Crystal record: Ni2Ga4O9 (Pbam)

The starting structure is that of Bi2Ga2Al2O9 (Pbam), with Bi replaced by Ni, and Al replaced by Ga.

VASP relaxed the atoms and the lattice in PBE+U, with PBE PAW potentials (O, Ni_pv, Ga_d), a 520 eV cutoff, Gaussian smearing of 0.05 eV, U = 6.2 eV on Ni d and 3×3×4 k-points along the computed cell's own vectors. r2SCAN was run once at that geometry, with no U, from the same starting spins. The spins are collinear and spin–orbit coupling is left out, so no moment has an orbital part. An atom's moment is the part within a sphere round it, so the atoms' moments needn't add up to the cell's. In a test, such moments on V to Ni lay typically 0.2 to 0.4 μB from measured ordered moments. In a test, a search of spin orders like the one below ended with antiparallel spins for three in four known antiferromagnets, and with parallel ones for seven in eight ferromagnets.

Computing times, on virtual CPUs of a shared Intel Xeon server
Method | k-points | Work | Runs | Total CPU time
PBE+U (VASP) | 3×3×4 | 1 cell of 30 atoms, relaxed | 14 | 22 h
r2SCAN (VASP) | 3×3×4 | 1 cell of 30 atoms, fixed geometry | 1 | 2.3 h
A total includes any relaxation, mostly from another method's geometry, and further runs for band edges, spin states, other properties or references, whose cells and meshes can differ.

In a metal, r2SCAN tends to overstate moments. The PBE+U formation energy is against the pure elements, each relaxed by the same method but with no U on Ni. It includes the fitted corrections of Wang et al. (2021) that the Materials Project uses: −0.687 eV for each O and −2.541 eV for each Ni. In a test on known compounds, such values lay typically 0.05 eV per atom from measured enthalpies, and over 0.18 in one case of ten. It doesn't show whether the crystal is stable against other compounds.

The crystal is orthorhombic (Pbam). Its 30-atom cell in extended XYZ format, in Å:
30
Lattice="8.2702 0 0 0 7.5321 0 0 0 6.3525" pbc="T T T"
O 2.838 0.389 3.176
O 5.433 7.143 3.176
O 1.297 4.155 3.176
O 6.973 3.377 3.176
O 0.908 2.052 1.628
O 7.362 5.48 4.724
O 7.362 5.48 1.628
O 3.227 5.818 4.724
O 0.908 2.052 4.724
O 5.043 1.714 1.628
O 5.043 1.714 4.724
O 3.227 5.818 1.628
O 3.029 0.618 0
O 5.241 6.914 0
O 1.106 4.384 0
O 7.164 3.148 0
O 0 0 0
O 4.135 3.766 0
Ni 1.994 2.182 3.176
Ni 6.276 5.35 3.176
Ni 2.141 5.948 3.176
Ni 6.129 1.584 3.176
Ga 0 3.766 1.549
Ga 0 3.766 4.804
Ga 4.135 0 4.804
Ga 4.135 0 1.549
Ga 1.322 1.264 0
Ga 6.948 6.268 0
Ga 2.813 5.03 0
Ga 5.457 2.502 0

Spin moments in μB, in the same order of atoms:
PBE+U: −0.13 −0.13 −0.13 −0.13 −0.10 −0.10 −0.10 −0.10 −0.10 −0.10 −0.10 −0.10 −0.06 −0.06 −0.06 −0.06 −0.44 −0.44 1.64 1.64 1.64 1.64 0.01 0.01 0.01 0.01 0.02 0.02 0.02 0.02
r2SCAN: −0.02 −0.02 −0.02 −0.02 0.08 0.08 0.08 0.08 0.08 0.08 0.08 0.08 0.00 0.00 0.00 0.00 0.48 0.48 1.35 1.35 1.35 1.35 0.00 0.00 0.00 0.00 0.00 0.00 0.00 0.00

Net spin moment of the 30-atom cell: PBE+U gives 4.00 μB, r2SCAN gives 7.42 μB
Formation energy: PBE+U gives −1.644 eV/atom
Volume: PBE+U gives 13.19 Å³ per atom

In PBE+U the state given has antiparallel spins that don't cancel, and no gap or one of under 0.1 eV. Its spins started with sizes of 1 μB on Ni. The crystal was first relaxed from a start with parallel spins, and two other patterns of signs were then tried at that geometry. The first state is the one given. The nearest other had antiparallel spins that cancel, and lay 29 meV per atom of Ni above it. An order that wasn't tried may lie lower. The relaxation kept the symmetry of the atoms and their starting spins. Any distortions of under 0.02 Å were then averaged out. r2SCAN reached another spin state than PBE+U did.